Relaxed structures: SnS2

Sheets with different numbers of (0001) layers were taken from layered SnS2, stacked as in the bulk. Each sheet stands free in vacuum, and its atoms and in-plane lattice relaxed.

A sheet of SnS2 (P-3m1), 4 layers, relaxed in PBE+D3(BJ) (GPAW):
12
Lattice="3.6613 0 0 -1.8307 3.1708 0 0 0 33.3159" pbc="T T F"
S 1.831 1.057 6.448
Sn 0 0 7.929
S 0 2.114 9.409
S 1.831 1.057 12.271
Sn 0 0 13.749
S 0 2.114 15.227
S 1.831 1.057 18.088
Sn 0 0 19.567
S 0 2.114 21.045
S 1.831 1.057 23.907
Sn 0 0 25.387
S 0 2.114 26.868
